Monoclinic Pt3SeS5 from first principles

The starting structure is that of PtS2 (P-3m1), with 1/6 of the S replaced by Se in one ordered arrangement.

How was it computed?
VASP relaxed the cell in HSE06+D3, with PBE PAW potentials (S, Se, Pt), a 450 eV cutoff, Gaussian smearing of 0.02 eV, 25% exact exchange screened at 0.2 1/Å, Pulay mixing, and energies, forces and stresses corrected to twice the k-points along each axis by r2SCAN's change. A copy was also relaxed with r2SCAN+D3(BJ) (our DFT code).

Computing times, on virtual CPUs of a shared AMD EPYC server
Method | k-points | One run
HSE06+D3 (VASP) | 4×3×4 | not given
r2SCAN+D3(BJ) (our DFT code) | 7×5×7 | 2.4 min on 1 CPU
r2SCAN+rVV10 (VASP) | 7×5×7 | not given
mTASK (VASP) | 7×5×7 | not given
N12-SX (VASP) | 4×3×4 | not given
One run is the wall time to compute the 9-atom cell from scratch, at fixed geometry with those k-points, plus any analysis of its bands, orbitals and charges, which differs between methods. Semilocal runs correct the energies, forces and stresses of HSE06+D3 (VASP) and N12-SX (VASP) for a coarse k-mesh, and a single run's time leaves them out.

Spin-orbit coupling is left out of the properties listed below, though the crystal holds Pt. The formation energy's elemental references include the S8 molecule. HSE06+D3 (VASP): In tests on layered crystals, this functional mostly had a layer's own lattice within 1%, but put the layers 2 to 3% too far apart. The HSE06+D3 k-mesh is coarse, which can put its gap about 0.05 eV off.

Where are the atoms?
Monoclinic, Cm (No. 8), with a = 18.499 Å, b = 3.559 Å, c = 5.189 Å, β = 90.1°
S 2a (0.1124, 0, 0.776), 2a (0.5560, 0, 0.240), 2a (0.7759, 0, 0.771), 2a (0.2220, 0, 0.240), 2a (0.8889, 0, 0.223)
Se 2a (0.4448, 0, 0.742)
Pt 2a (0.0015, 0, 0.002), 2a (0.6668, 0, 0.008), 2a (0.3317, 0, 0.998)

What does the calculation predict?
Band gap (eV): HSE06+D3 gives 1.16, r2SCAN+D3(BJ) gives 0.62
Formation energy (eV/atom): r2SCAN+D3(BJ) gives −0.506
Volume per atom (Å³): HSE06+D3 gives 18.98, r2SCAN+D3(BJ) gives 18.99

In HSE06+D3 the gap is indirect; the valence edge is mainly S p. rVV10 in our DFT code disagrees on the band gap, giving 0.17 eV. The hybrid N12-SX in the program VASP disagrees on the band gap, giving 1.50 eV.

What is known of its stability?
At 0 K, rVV10 in our DFT code finds no imaginary vibration at the zone centre.